Relaxed structures: Mo2VReTe8

Biaxial strain was applied to Mo2VReTe8 in the (010) plane. Positive strain is tensile. Indices refer to the conventional cell of the ordered crystal (Imm2). On the hexagonal axes of the simpler crystal in which V and Re aren't told apart, (010) is of the type {0001}. The atoms and the rest of the lattice relaxed, so that the only stress is the imposed one.

Mo2VReTe8 (Imm2), relaxed in rev-vdW-DF2 (VASP):
{"group": "Imm2", "cell": {"a": 3.524, "b": 27.982, "c": 6.113}, "sites": [["Mo", "4d", 0, 0.2501, 0.3331], ["Re", "2b", 0, 0.5, 0.6628], ["Te", "4d", 0, 0.0627, 0.3368], ["Te", "4d", 0, 0.185, 0.666], ["Te", "4d", 0, 0.315, 0.6666], ["Te", "4d", 0, 0.4365, 0.3314], ["V", "2a", 0, 0, 0.6694]]}

Mo2VReTe8 (Imm2), -2% biaxial strain in the (010) plane, relaxed in r2SCAN+rVV10 (VASP):
{"group": "Imm2", "cell": {"a": 3.463, "b": 28.585, "c": 6.013}, "sites": [["Mo", "4d", 0, 0.2501, 0.6666], ["Re", "2b", 0, 0.5, 0.338], ["Te", "4d", 0, 0.0614, 0.6633], ["Te", "4d", 0, 0.1861, 0.3337], ["Te", "4d", 0, 0.3139, 0.3332], ["Te", "4d", 0, 0.4376, 0.6688], ["V", "2a", 0, 0, 0.331]]}

Mo2VReTe8 (Imm2), -2% biaxial strain in the (010) plane, relaxed in rev-vdW-DF2 (VASP):
{"group": "Imm2", "cell": {"a": 3.454, "b": 28.288, "c": 5.991}, "sites": [["Mo", "4d", 0, 0.2501, 0.3332], ["Re", "2b", 0, 0.5, 0.6625], ["Te", "4d", 0, 0.063, 0.3371], ["Te", "4d", 0, 0.1848, 0.6661], ["Te", "4d", 0, 0.3153, 0.6666], ["Te", "4d", 0, 0.4363, 0.331], ["V", "2a", 0, 0, 0.6694]]}

Mo2VReTe8 (Imm2), -1% biaxial strain in the (010) plane, relaxed in r2SCAN+rVV10 (VASP):
{"group": "Imm2", "cell": {"a": 3.499, "b": 28.436, "c": 6.074}, "sites": [["Mo", "4d", 0, 0.2501, 0.6667], ["Re", "2b", 0, 0.5, 0.3377], ["Te", "4d", 0, 0.0613, 0.6633], ["Te", "4d", 0, 0.1863, 0.3339], ["Te", "4d", 0, 0.3138, 0.3332], ["Te", "4d", 0, 0.4377, 0.6686], ["V", "2a", 0, 0, 0.331]]}

Mo2VReTe8 (Imm2), -1% biaxial strain in the (010) plane, relaxed in rev-vdW-DF2 (VASP):
{"group": "Imm2", "cell": {"a": 3.489, "b": 28.124, "c": 6.052}, "sites": [["Mo", "4d", 0, 0.2501, 0.3331], ["Re", "2b", 0, 0.5, 0.6627], ["Te", "4d", 0, 0.0628, 0.337], ["Te", "4d", 0, 0.1849, 0.666], ["Te", "4d", 0, 0.3152, 0.6666], ["Te", "4d", 0, 0.4364, 0.3312], ["V", "2a", 0, 0, 0.6693]]}

Mo2VReTe8 (Imm2), +1% biaxial strain in the (010) plane, relaxed in r2SCAN+rVV10 (VASP):
{"group": "Imm2", "cell": {"a": 3.569, "b": 28.122, "c": 6.197}, "sites": [["Mo", "4d", 0, 0.2501, 0.3328], ["Re", "2b", 0, 0.5, 0.663], ["Te", "4d", 0, 0.0611, 0.3367], ["Te", "4d", 0, 0.1865, 0.6657], ["Te", "4d", 0, 0.3136, 0.6663], ["Te", "4d", 0, 0.4379, 0.3323], ["V", "2a", 0, 0, 0.6694]]}

Mo2VReTe8 (Imm2), +1% biaxial strain in the (010) plane, relaxed in rev-vdW-DF2 (VASP):
{"group": "Imm2", "cell": {"a": 3.56, "b": 27.835, "c": 6.175}, "sites": [["Mo", "4d", 0, 0.2501, 0.3329], ["Re", "2b", 0, 0.5, 0.663], ["Te", "4d", 0, 0.0626, 0.3368], ["Te", "4d", 0, 0.1852, 0.6658], ["Te", "4d", 0, 0.3149, 0.6665], ["Te", "4d", 0, 0.4366, 0.3318], ["V", "2a", 0, 0, 0.6695]]}

Mo2VReTe8 (Imm2), +2% biaxial strain in the (010) plane, relaxed in r2SCAN+rVV10 (VASP):
{"group": "Imm2", "cell": {"a": 3.605, "b": 27.974, "c": 6.258}, "sites": [["Mo", "4d", 0, 0.2501, 0.3332], ["Re", "2b", 0, 0.5, 0.6629], ["Te", "4d", 0, 0.061, 0.3361], ["Te", "4d", 0, 0.1866, 0.6659], ["Te", "4d", 0, 0.3134, 0.6667], ["Te", "4d", 0, 0.438, 0.3323], ["V", "2a", 0, 0, 0.6687]]}

Mo2VReTe8 (Imm2), +2% biaxial strain in the (010) plane, relaxed in rev-vdW-DF2 (VASP):
{"group": "Imm2", "cell": {"a": 3.595, "b": 27.676, "c": 6.236}, "sites": [["Mo", "4d", 0, 0.2501, 0.333], ["Re", "2b", 0, 0.5, 0.6631], ["Te", "4d", 0, 0.0625, 0.3365], ["Te", "4d", 0, 0.1852, 0.6659], ["Te", "4d", 0, 0.3148, 0.6666], ["Te", "4d", 0, 0.4367, 0.332], ["V", "2a", 0, 0, 0.6693]]}

Mo2VReTe8 (Imm2), +2% biaxial strain in the (010) plane, other dimensions held, relaxed in r2SCAN+rVV10 (VASP):
{"group": "Imm2", "cell": {"a": 3.605, "b": 28.283, "c": 6.258}, "sites": [["Mo", "4d", 0, 0.2501, 0.3333], ["Re", "2b", 0, 0.5, 0.6626], ["Te", "4d", 0, 0.0604, 0.3359], ["Te", "4d", 0, 0.1872, 0.6662], ["Te", "4d", 0, 0.3128, 0.6669], ["Te", "4d", 0, 0.4386, 0.3321], ["V", "2a", 0, 0, 0.6686]]}

Mo2VReTe8 (Imm2), +2% biaxial strain in the (010) plane, other dimensions held, relaxed in rev-vdW-DF2 (VASP):
{"group": "Imm2", "cell": {"a": 3.595, "b": 27.984, "c": 6.236}, "sites": [["Mo", "4d", 0, 0.2501, 0.3331], ["Re", "2b", 0, 0.5, 0.6629], ["Te", "4d", 0, 0.0618, 0.3363], ["Te", "4d", 0, 0.1859, 0.6659], ["Te", "4d", 0, 0.3141, 0.6667], ["Te", "4d", 0, 0.4373, 0.3319], ["V", "2a", 0, 0, 0.6692]]}
